LaY3Hf4O14 (R-3m)

LaY3Hf4O14 was derived from LaY3Ti4O14 (R-3m) by replacing Ti by Hf.

The geometry is from r2SCAN (VASP, 520 eV cutoff) under symmetry constraints. Single-point runs followed with the hybrid HSE06 (VASP). Values from PBEsol (VASP) follow a separate relaxation.

Computing times, on virtual CPUs of a shared Intel Xeon server
Method | k-points | One run
r2SCAN (VASP) | 4×4×4 | not given
PBEsol (VASP) | 4×4×4 | not given
mBJ (VASP) | 4×4×4 | not given
HSE06 (VASP) | 2×2×2 | not given
B3LYP (Quantum ESPRESSO) | 2×2×2 | 20 min on 16 CPUs
HSE06+BSE (VASP) | 4×4×4 | not given
One run is the wall time to compute the 22-atom cell from scratch, at fixed geometry with those k-points, plus any analysis of its bands, orbitals and charges, which differs between methods. The time of a method with +BSE in its name includes its semilocal bands and screening, but not the run whose gap it borrows.

Optical values are for the mean permittivity over polarisations, from direct transitions, broadened by 0.1 eV or more, and lack excitons, local fields and phonons. They have a k-mesh of their own (6×6×6), which can leave them a few per cent off. For HSE06 they come from the transitions of r2SCAN, all moved by the difference between the direct gaps, which can jump by a few tenths of an eV where that gap changes its k-point or its bands. The onset of absorption is not the band gap. In tests on known crystals, it was typically 23% too low in PBEsol and 8% too low in r2SCAN, but 9% too high with the hybrid HSE06. In tests on transparent crystals, the index at 589 nm was typically 11% too high in PBEsol and 6% too high in r2SCAN, and 3 or 4% off with the hybrid HSE06.

{"space_group": "R-3m (No. 166, hexagonal axes)", "abc_angstrom": [7.439, 7.439, 18.2], "angles": [90, 90, 120], "sites": [["O", "6c", 0, 0, 0.1309], ["O", "18h", 0.3892, 0.1946, 0.0298], ["O", "18h", 0.0532, 0.5266, 0.1118], ["Hf", "3b", 0, 0, 0.5], ["Hf", "9e", 0, 0.5, 0], ["Y", "9d", 0, 0.5, 0.5], ["La", "3a", 0, 0, 0]]}

La has 8 O at 2.38 to 2.57 Å; Y has 8 O at 2.24 to 2.54 Å; Hf has 6 O at 2.06 Å.

Property | r2SCAN | HSE06 | PBEsol
Band gap (eV) | 4.20 | 5.22 | 3.43
Formation energy (eV/atom) | −3.942 | n/a | −3.684
Volume per atom (Å³) | 13.21 | n/a | 13.02
Onset of strong absorption (10 per μm), in eV | 5.70 | 6.68 | 5.07
Reflectance at 589 nm (%) | 12.3 | 11.0 | 14.5
Refractive index at 589 nm | 2.08 | 1.99 | 2.23

In r2SCAN the gap is direct; the valence edge is mainly O p; the conduction edge is mainly Hf d and O p. Excitons were added by the Bethe-Salpeter equation (HSE06+BSE, in VASP), on PBEsol bands moved rigidly to the gap of HSE06. The equation's k-mesh and limited bands can put its refractive index 5% off, or 10% near the absorption edge. HSE06's gap is often 1 to 3 eV too narrow in a wide-gap crystal, and about 1 eV in a thin film, which puts the excitons too low by as much, and an index up to 15% too high. In HSE06+BSE, the mean refractive index at 589 nm is 2.09.

At 0 K, the machine-learned potential MACE-MPA-0 finds it unstable, with imaginary vibration at the zone centre (down to 80i cm⁻¹).